Relaxed structures: C6H9N5Pd

Hydrostatic pressure was applied to C6H9N5Pd. The atoms and the lattice relaxed at each pressure.

C6H9N5Pd (P-1), relaxed in r2SCAN+D3(BJ):
{"group": "P-1", "cell": {"a": 6.73, "b": 7.24, "c": 8.716, "alpha": 81.27, "beta": 84.73, "gamma": 73.92}, "sites": [["C", "2i", 0.1334, 0.9343, 0.7385], ["C", "2i", 0.1897, 0.7404, 0.684], ["C", "2i", 0.1957, 0.5989, 0.2384], ["C", "2i", 0.3041, 0.3954, 0.7902], ["C", "2i", 0.3157, 0.2199, 0.3663], ["C", "2i", 0.3554, 0.2688, 0.9405], ["H", "2i", 0.0242, 0.0358, 0.2096], ["H", "2i", 0.1404, 0.0469, 0.642], ["H", "2i", 0.1956, 0.6252, 0.9121], ["H", "2i", 0.1982, 0.8439, 0.4668], ["H", "2i", 0.2141, 0.2369, 0.9958], ["H", "2i", 0.2359, 0.9375, 0.827], ["H", "2i", 0.4162, 0.3394, 0.0196], ["H", "2i", 0.4177, 0.1837, 0.6699], ["H", "2i", 0.468, 0.1345, 0.9182], ["N", "2i", 0.1638, 0.6732, 0.1118], ["N", "2i", 0.2069, 0.7182, 0.5391], ["N", "2i", 0.2195, 0.5881, 0.8008], ["N", "2i", 0.3363, 0.3263, 0.6601], ["N", "2i", 0.3519, 0.0682, 0.3244], ["Pd", "2i", 0.2595, 0.4668, 0.4469]]}

C6H9N5Pd (P-1), relaxed in rVV10:
{"group": "P-1", "cell": {"a": 6.767, "b": 7.266, "c": 8.786, "alpha": 81.13, "beta": 84.88, "gamma": 73.97}, "sites": [["C", "2i", 0.1317, 0.9357, 0.739], ["C", "2i", 0.1885, 0.7414, 0.6845], ["C", "2i", 0.1953, 0.6005, 0.2369], ["C", "2i", 0.3033, 0.3941, 0.7913], ["C", "2i", 0.3153, 0.2175, 0.3663], ["C", "2i", 0.3542, 0.2667, 0.9417], ["H", "2i", 0.0266, 0.034, 0.2102], ["H", "2i", 0.1393, 0.0491, 0.6428], ["H", "2i", 0.1938, 0.6251, 0.9125], ["H", "2i", 0.1993, 0.8463, 0.4667], ["H", "2i", 0.2131, 0.2333, 0.9963], ["H", "2i", 0.2336, 0.939, 0.8283], ["H", "2i", 0.4143, 0.3374, 0.0215], ["H", "2i", 0.4193, 0.1816, 0.6711], ["H", "2i", 0.4679, 0.1323, 0.9202], ["N", "2i", 0.1639, 0.6753, 0.1101], ["N", "2i", 0.2063, 0.72, 0.5394], ["N", "2i", 0.2179, 0.5878, 0.8012], ["N", "2i", 0.3361, 0.3246, 0.6614], ["N", "2i", 0.351, 0.0651, 0.325], ["Pd", "2i", 0.2588, 0.4667, 0.4467]]}

C6H9N5Pd (P-1), relaxed in HSE06+D3(BJ):
{"group": "P-1", "cell": {"a": 6.865, "b": 7.255, "c": 8.712, "alpha": 81.42, "beta": 84.73, "gamma": 73.45}, "sites": [["C", "2i", 0.1335, 0.9318, 0.737], ["C", "2i", 0.19, 0.738, 0.6827], ["C", "2i", 0.1971, 0.5963, 0.2374], ["C", "2i", 0.3039, 0.3947, 0.788], ["C", "2i", 0.3161, 0.2181, 0.3656], ["C", "2i", 0.3543, 0.2681, 0.9377], ["H", "2i", 0.022, 0.0368, 0.2126], ["H", "2i", 0.1419, 0.0436, 0.6408], ["H", "2i", 0.1949, 0.6237, 0.9103], ["H", "2i", 0.199, 0.8411, 0.4667], ["H", "2i", 0.2155, 0.2376, 0.9927], ["H", "2i", 0.2328, 0.9346, 0.8265], ["H", "2i", 0.4141, 0.338, 0.017], ["H", "2i", 0.4185, 0.1835, 0.6683], ["H", "2i", 0.4649, 0.1332, 0.9153], ["N", "2i", 0.1647, 0.6691, 0.1114], ["N", "2i", 0.2083, 0.7156, 0.5383], ["N", "2i", 0.2192, 0.5867, 0.7991], ["N", "2i", 0.3374, 0.3258, 0.6583], ["N", "2i", 0.3503, 0.0669, 0.3246], ["Pd", "2i", 0.2616, 0.4653, 0.4463]]}

C6H9N5Pd (P-1), at 2 GPa, relaxed in r2SCAN+D3(BJ):
{"group": "P-1", "cell": {"a": 6.356, "b": 7.061, "c": 8.586, "alpha": 81.23, "beta": 86.73, "gamma": 75.15}, "sites": [["C", "2i", 0.1355, 0.9427, 0.746], ["C", "2i", 0.1895, 0.7468, 0.6906], ["C", "2i", 0.1905, 0.6057, 0.241], ["C", "2i", 0.3075, 0.3952, 0.8007], ["C", "2i", 0.3139, 0.2195, 0.3699], ["C", "2i", 0.3629, 0.2664, 0.954], ["H", "2i", 0.0249, 0.0315, 0.1972], ["H", "2i", 0.1334, 0.06, 0.648], ["H", "2i", 0.1934, 0.6293, 0.9216], ["H", "2i", 0.2, 0.854, 0.4704], ["H", "2i", 0.2184, 0.2201, 0.0023], ["H", "2i", 0.2522, 0.9468, 0.8324], ["H", "2i", 0.4141, 0.3437, 0.0391], ["H", "2i", 0.4272, 0.1806, 0.6804], ["H", "2i", 0.4917, 0.1373, 0.9347], ["N", "2i", 0.1582, 0.6853, 0.1127], ["N", "2i", 0.2056, 0.7257, 0.5439], ["N", "2i", 0.219, 0.5909, 0.8093], ["N", "2i", 0.3403, 0.3251, 0.6696], ["N", "2i", 0.3508, 0.0676, 0.3237], ["Pd", "2i", 0.2573, 0.4694, 0.4526]]}

C6H9N5Pd (P-1), at 2 GPa, relaxed in rVV10:
{"group": "P-1", "cell": {"a": 6.394, "b": 7.093, "c": 8.657, "alpha": 80.97, "beta": 87.02, "gamma": 75.41}, "sites": [["C", "2i", 0.1334, 0.9432, 0.7469], ["C", "2i", 0.188, 0.7471, 0.692], ["C", "2i", 0.1918, 0.6073, 0.241], ["C", "2i", 0.3059, 0.3937, 0.8036], ["C", "2i", 0.315, 0.2174, 0.3713], ["C", "2i", 0.3598, 0.2646, 0.9576], ["H", "2i", 0.0272, 0.0313, 0.1972], ["H", "2i", 0.1314, 0.0612, 0.6489], ["H", "2i", 0.1915, 0.6286, 0.9229], ["H", "2i", 0.201, 0.8556, 0.4712], ["H", "2i", 0.2173, 0.2119, 0.0024], ["H", "2i", 0.2498, 0.9479, 0.8338], ["H", "2i", 0.4038, 0.3437, 0.0446], ["H", "2i", 0.4281, 0.1786, 0.684], ["H", "2i", 0.4938, 0.1388, 0.9409], ["N", "2i", 0.1596, 0.6885, 0.1127], ["N", "2i", 0.2049, 0.7268, 0.5452], ["N", "2i", 0.217, 0.59, 0.8108], ["N", "2i", 0.3399, 0.3232, 0.673], ["N", "2i", 0.3512, 0.0653, 0.3254], ["Pd", "2i", 0.2579, 0.4689, 0.454]]}

C6H9N5Pd (P-1), at 2 GPa, relaxed in HSE06+D3(BJ):
{"group": "P-1", "cell": {"a": 6.428, "b": 7.051, "c": 8.578, "alpha": 81.33, "beta": 86.75, "gamma": 75.06}, "sites": [["C", "2i", 0.1355, 0.9416, 0.7441], ["C", "2i", 0.1895, 0.7453, 0.6892], ["C", "2i", 0.1904, 0.6038, 0.2403], ["C", "2i", 0.3077, 0.395, 0.7987], ["C", "2i", 0.3144, 0.218, 0.3689], ["C", "2i", 0.3626, 0.2663, 0.9517], ["H", "2i", 0.0233, 0.032, 0.1996], ["H", "2i", 0.1342, 0.0585, 0.6461], ["H", "2i", 0.193, 0.6285, 0.9198], ["H", "2i", 0.1993, 0.8523, 0.4699], ["H", "2i", 0.2195, 0.2206, 0], ["H", "2i", 0.2506, 0.9458, 0.8306], ["H", "2i", 0.4135, 0.3436, 0.0368], ["H", "2i", 0.4277, 0.1806, 0.6793], ["H", "2i", 0.4898, 0.1368, 0.9323], ["N", "2i", 0.1572, 0.6823, 0.1125], ["N", "2i", 0.2057, 0.7238, 0.5431], ["N", "2i", 0.2193, 0.5902, 0.8076], ["N", "2i", 0.3411, 0.3249, 0.6681], ["N", "2i", 0.3502, 0.0664, 0.3232], ["Pd", "2i", 0.2586, 0.4682, 0.4522]]}

C6H9N5Pd (P-1), at 4 GPa, relaxed in r2SCAN+D3(BJ):
{"group": "P-1", "cell": {"a": 6.141, "b": 6.948, "c": 8.499, "alpha": 80.81, "beta": 87.04, "gamma": 76.2}, "sites": [["C", "2i", 0.1314, 0.9471, 0.7499], ["C", "2i", 0.186, 0.7497, 0.6948], ["C", "2i", 0.191, 0.6087, 0.2432], ["C", "2i", 0.3058, 0.3944, 0.8082], ["C", "2i", 0.3169, 0.2179, 0.3732], ["C", "2i", 0.3612, 0.2652, 0.9641], ["H", "2i", 0.0334, 0.0294, 0.1931], ["H", "2i", 0.1288, 0.0668, 0.6507], ["H", "2i", 0.1894, 0.6313, 0.9284], ["H", "2i", 0.2, 0.8594, 0.472], ["H", "2i", 0.2134, 0.2129, 0.0111], ["H", "2i", 0.2517, 0.9525, 0.8375], ["H", "2i", 0.4095, 0.3459, 0.0506], ["H", "2i", 0.4315, 0.1783, 0.6881], ["H", "2i", 0.4969, 0.1382, 0.9468], ["N", "2i", 0.1588, 0.6929, 0.1141], ["N", "2i", 0.2028, 0.7292, 0.5467], ["N", "2i", 0.2145, 0.5917, 0.8152], ["N", "2i", 0.3413, 0.3237, 0.6766], ["N", "2i", 0.355, 0.0662, 0.3244], ["Pd", "2i", 0.2576, 0.4696, 0.4568]]}

C6H9N5Pd (P-1), at 4 GPa, relaxed in rVV10:
{"group": "P-1", "cell": {"a": 6.188, "b": 6.995, "c": 8.565, "alpha": 80.57, "beta": 87.68, "gamma": 76.2}, "sites": [["C", "2i", 0.1326, 0.9471, 0.7495], ["C", "2i", 0.1859, 0.7498, 0.6948], ["C", "2i", 0.1919, 0.6111, 0.2418], ["C", "2i", 0.3045, 0.3928, 0.8103], ["C", "2i", 0.3161, 0.2164, 0.3739], ["C", "2i", 0.3588, 0.2632, 0.9672], ["H", "2i", 0.0302, 0.0296, 0.192], ["H", "2i", 0.1267, 0.0675, 0.65], ["H", "2i", 0.188, 0.6305, 0.9282], ["H", "2i", 0.2029, 0.8605, 0.4714], ["H", "2i", 0.2134, 0.205, 0.01], ["H", "2i", 0.2559, 0.9524, 0.8358], ["H", "2i", 0.3995, 0.3454, 0.0556], ["H", "2i", 0.4322, 0.1761, 0.6912], ["H", "2i", 0.4999, 0.1394, 0.9532], ["N", "2i", 0.1598, 0.6974, 0.1127], ["N", "2i", 0.2035, 0.7302, 0.5468], ["N", "2i", 0.2131, 0.5908, 0.8155], ["N", "2i", 0.3408, 0.3218, 0.6792], ["N", "2i", 0.3529, 0.0643, 0.326], ["Pd", "2i", 0.2578, 0.4694, 0.457]]}

C6H9N5Pd (P-1), at 4 GPa, relaxed in HSE06+D3(BJ):
{"group": "P-1", "cell": {"a": 6.188, "b": 6.928, "c": 8.491, "alpha": 80.88, "beta": 87.05, "gamma": 76.24}, "sites": [["C", "2i", 0.1316, 0.946, 0.7482], ["C", "2i", 0.1863, 0.7482, 0.6935], ["C", "2i", 0.1904, 0.6075, 0.2425], ["C", "2i", 0.3065, 0.3939, 0.8063], ["C", "2i", 0.3173, 0.2167, 0.372], ["C", "2i", 0.3615, 0.2643, 0.9617], ["H", "2i", 0.0323, 0.0301, 0.1955], ["H", "2i", 0.1302, 0.0655, 0.649], ["H", "2i", 0.19, 0.6301, 0.9266], ["H", "2i", 0.1985, 0.858, 0.4715], ["H", "2i", 0.2152, 0.2107, 0.0075], ["H", "2i", 0.2504, 0.9515, 0.8362], ["H", "2i", 0.4074, 0.3452, 0.049], ["H", "2i", 0.4318, 0.1781, 0.6868], ["H", "2i", 0.4971, 0.1379, 0.9443], ["N", "2i", 0.1578, 0.6907, 0.1139], ["N", "2i", 0.2028, 0.7275, 0.5461], ["N", "2i", 0.2157, 0.5908, 0.8137], ["N", "2i", 0.3421, 0.3234, 0.675], ["N", "2i", 0.3548, 0.0654, 0.3234], ["Pd", "2i", 0.2584, 0.4687, 0.4565]]}

C6H9N5Pd (P-1), at 8 GPa, relaxed in r2SCAN+D3(BJ):
{"group": "P-1", "cell": {"a": 5.881, "b": 6.824, "c": 8.36, "alpha": 80.12, "beta": 87.66, "gamma": 76.82}, "sites": [["C", "2i", 0.1304, 0.9522, 0.7515], ["C", "2i", 0.1827, 0.7533, 0.6968], ["C", "2i", 0.1925, 0.6147, 0.242], ["C", "2i", 0.3016, 0.3928, 0.816], ["C", "2i", 0.3181, 0.2167, 0.3759], ["C", "2i", 0.3564, 0.2625, 0.976], ["H", "2i", 0.0386, 0.0255, 0.1892], ["H", "2i", 0.1249, 0.0748, 0.6499], ["H", "2i", 0.1833, 0.6342, 0.9342], ["H", "2i", 0.2044, 0.8661, 0.4701], ["H", "2i", 0.2046, 0.2027, 0.0194], ["H", "2i", 0.2585, 0.9569, 0.8395], ["H", "2i", 0.3984, 0.3472, 0.0647], ["H", "2i", 0.4365, 0.1746, 0.6963], ["H", "2i", 0.4974, 0.8622, 0.0373], ["N", "2i", 0.1623, 0.7067, 0.1118], ["N", "2i", 0.2016, 0.7339, 0.5468], ["N", "2i", 0.2063, 0.5926, 0.82], ["N", "2i", 0.3414, 0.3217, 0.6834], ["N", "2i", 0.3572, 0.0641, 0.3259], ["Pd", "2i", 0.2573, 0.4708, 0.459]]}

C6H9N5Pd (P-1), at 8 GPa, relaxed in rVV10:
{"group": "P-1", "cell": {"a": 5.927, "b": 6.869, "c": 8.428, "alpha": 79.77, "beta": 88.22, "gamma": 77.03}, "sites": [["C", "2i", 0.1304, 0.9516, 0.7516], ["C", "2i", 0.182, 0.7526, 0.6979], ["C", "2i", 0.1941, 0.6165, 0.2418], ["C", "2i", 0.3002, 0.3905, 0.8194], ["C", "2i", 0.3187, 0.2148, 0.3778], ["C", "2i", 0.3533, 0.2597, 0.9804], ["H", "2i", 0.0368, 0.0264, 0.1882], ["H", "2i", 0.1228, 0.0746, 0.6494], ["H", "2i", 0.1818, 0.6321, 0.9354], ["H", "2i", 0.2057, 0.8663, 0.4706], ["H", "2i", 0.2058, 0.1914, 0.019], ["H", "2i", 0.2606, 0.9568, 0.8385], ["H", "2i", 0.3844, 0.3459, 0.0713], ["H", "2i", 0.4372, 0.1723, 0.7006], ["H", "2i", 0.4933, 0.8596, 0.0289], ["N", "2i", 0.1638, 0.7113, 0.1116], ["N", "2i", 0.2013, 0.7338, 0.548], ["N", "2i", 0.2049, 0.5908, 0.8218], ["N", "2i", 0.3408, 0.3192, 0.6874], ["N", "2i", 0.3563, 0.062, 0.3287], ["Pd", "2i", 0.258, 0.4698, 0.4605]]}

C6H9N5Pd (P-1), at 8 GPa, relaxed in HSE06+D3(BJ):
{"group": "P-1", "cell": {"a": 5.905, "b": 6.803, "c": 8.364, "alpha": 79.93, "beta": 87.69, "gamma": 76.77}, "sites": [["C", "2i", 0.131, 0.9521, 0.7491], ["C", "2i", 0.1833, 0.7527, 0.695], ["C", "2i", 0.192, 0.6151, 0.2411], ["C", "2i", 0.302, 0.392, 0.8142], ["C", "2i", 0.3179, 0.2169, 0.375], ["C", "2i", 0.3564, 0.2606, 0.9738], ["H", "2i", 0.0378, 0.0253, 0.1925], ["H", "2i", 0.1267, 0.0751, 0.6475], ["H", "2i", 0.184, 0.633, 0.9319], ["H", "2i", 0.2038, 0.8663, 0.4692], ["H", "2i", 0.2076, 0.1963, 0.0146], ["H", "2i", 0.2583, 0.956, 0.8374], ["H", "2i", 0.392, 0.3459, 0.0639], ["H", "2i", 0.4359, 0.1738, 0.6955], ["H", "2i", 0.4936, 0.8611, 0.0387], ["N", "2i", 0.1615, 0.7055, 0.1107], ["N", "2i", 0.2022, 0.7333, 0.5457], ["N", "2i", 0.2077, 0.5919, 0.8183], ["N", "2i", 0.3417, 0.3214, 0.6822], ["N", "2i", 0.3566, 0.0649, 0.3249], ["Pd", "2i", 0.258, 0.4709, 0.4588]]}
